Relaxed structures: TaNbCrRu

Films of TaNbCrRu with (110) faces were cut to different thicknesses. Each has the bulk's composition, and bare surfaces. The in-plane lattice was held at the bulk's, and all atoms relaxed.

TaNbCrRu (P4mm), relaxed in PBEsol:
{"group": "P4mm", "cell": {"a": 3.092, "c": 6.225}, "sites": [["Cr", "1b", 0.5, 0.5, 0.2407], ["Nb", "1a", 0, 0, 0.48], ["Ru", "1b", 0.5, 0.5, 0.7419], ["Ta", "1a", 0, 0, 0.9997]]}

The (110) surface of TaNbCrRu (P4mm), 4.4 Å film, spin-polarized, relaxed in r2SCAN:
8
Lattice="6.2634 0 0 0 4.401 0 0 0 15.1861" pbc="T T F"
Nb 3.21 2.201 6.418
Ta 0.082 2.201 6.469
Ru 1.606 0 6.673
Cr 4.734 0 6.686
Ru 1.606 2.201 8.513
Cr 4.734 2.201 8.5
Ta 0.082 0 8.717
Nb 3.21 0 8.768

The (110) surface of TaNbCrRu (P4mm), 4.4 Å film, spin-polarized, relaxed in PBEsol:
8
Lattice="6.2249 0 0 0 4.3722 0 0 0 15.1861" pbc="T T F"
Ta 0.035 2.186 6.515
Nb 3.222 2.186 6.492
Ru 1.602 0 6.664
Cr 4.713 0 6.722
Ru 1.602 2.186 8.522
Cr 4.713 2.186 8.464
Ta 0.035 0 8.671
Nb 3.222 0 8.694

The (110) surface of TaNbCrRu (P4mm), 6.6 Å film, spin-polarized, relaxed in r2SCAN:
12
Lattice="6.2634 0 0 0 4.401 0 0 0 17.3722" pbc="T T F"
Nb 3.223 2.201 6.396
Cr 4.743 0 6.542
Ta 0.077 2.201 6.47
Ru 1.605 0 6.654
Ta 0.034 0 8.686
Nb 3.202 0 8.686
Ru 1.608 2.201 8.686
Cr 4.757 2.201 8.686
Ru 1.605 0 10.719
Cr 4.743 0 10.83
Ta 0.077 2.201 10.903
Nb 3.223 2.201 10.976

The (110) surface of TaNbCrRu (P4mm), 6.6 Å film, spin-polarized, relaxed in PBEsol:
12
Lattice="6.2249 0 0 0 4.3722 0 0 0 17.3722" pbc="T T F"
Ta 0.03 2.186 6.513
Nb 3.246 2.186 6.46
Ru 1.589 0 6.642
Cr 4.715 0 6.613
Ta 0.016 0 8.686
Nb 3.209 0 8.686
Ru 1.607 2.186 8.686
Cr 4.727 2.186 8.686
Ru 1.589 0 10.73
Cr 4.715 0 10.76
Ta 0.03 2.186 10.859
Nb 3.246 2.186 10.912

The (110) surface of TaNbCrRu (P4mm), 8.7 Å film, relaxed in r2SCAN (doubtful: the cells may be in different spin or electronic states, so their differences needn't come from the stated change):
16
Lattice="6.2634 0 0 0 4.401 0 0 0 19.5584" pbc="T T F"
Ta 0.029 2.201 6.527
Nb 3.284 2.201 6.452
Ru 1.587 0 6.625
Cr 4.745 0 6.637
Nb 3.246 0 8.645
Ta 0.006 0 8.666
Ru 1.613 2.201 8.698
Cr 4.753 2.201 8.66
Ru 1.613 0 10.86
Cr 4.753 0 10.898
Ta 0.006 2.201 10.892
Nb 3.246 2.201 10.913
Ru 1.587 2.201 12.933
Cr 4.745 2.201 12.921
Ta 0.029 0 13.032
Nb 3.284 0 13.107

The (110) surface of TaNbCrRu (P4mm), 8.7 Å film, relaxed in PBEsol:
16
Lattice="6.2249 0 0 0 4.3722 0 0 0 19.5584" pbc="T T F"
Ta 0.023 2.186 6.538
Nb 3.258 2.186 6.475
Ru 1.581 0 6.644
Cr 4.714 0 6.653
Ta 0.009 0 8.674
Nb 3.227 0 8.654
Ru 1.608 2.186 8.709
Cr 4.725 2.186 8.665
Ru 1.608 0 10.85
Cr 4.725 0 10.893
Ta 0.009 2.186 10.885
Nb 3.227 2.186 10.904
Ru 1.581 2.186 12.914
Cr 4.714 2.186 12.905
Ta 0.023 0 13.021
Nb 3.258 0 13.083

The (110) surface of TaNbCrRu (P4mm), 10.9 Å film, relaxed in r2SCAN (doubtful: the cells may be in different spin or electronic states, so their differences needn't come from the stated change):
20
Lattice="6.2634 0 0 0 4.401 0 0 0 21.7445" pbc="T T F"
Nb 3.286 2.201 6.44
Ta 0.018 2.201 6.522
Ru 1.589 0 6.622
Cr 4.742 0 6.635
Nb 3.247 0 8.638
Ta 0.006 0 8.668
Ru 1.615 2.201 8.686
Cr 4.757 2.201 8.658
Ru 1.615 0 10.872
Cr 4.753 0 10.872
Ta 0.011 2.201 10.872
Nb 3.261 2.201 10.872
Ta 0.006 0 13.076
Nb 3.247 0 13.107
Ru 1.615 2.201 13.059
Cr 4.757 2.201 13.086
Ru 1.589 0 15.122
Cr 4.742 0 15.109
Ta 0.018 2.201 15.223
Nb 3.286 2.201 15.305

The (110) surface of TaNbCrRu (P4mm), 10.9 Å film, relaxed in PBEsol:
20
Lattice="6.2249 0 0 0 4.3722 0 0 0 21.7445" pbc="T T F"
Ta 0.013 2.186 6.54
Nb 3.261 2.186 6.47
Ru 1.581 0 6.652
Cr 4.71 0 6.663
Ta 0.008 0 8.684
Nb 3.228 0 8.654
Ru 1.608 2.186 8.701
Cr 4.728 2.186 8.671
Ru 1.609 0 10.872
Cr 4.725 0 10.872
Ta 0.011 2.186 10.872
Nb 3.244 2.186 10.872
Ru 1.608 2.186 13.043
Ta 0.008 0 13.061
Nb 3.228 0 13.09
Cr 4.728 2.186 13.074
Ru 1.581 0 15.093
Cr 4.71 0 15.082
Ta 0.013 2.186 15.205
Nb 3.261 2.186 15.274
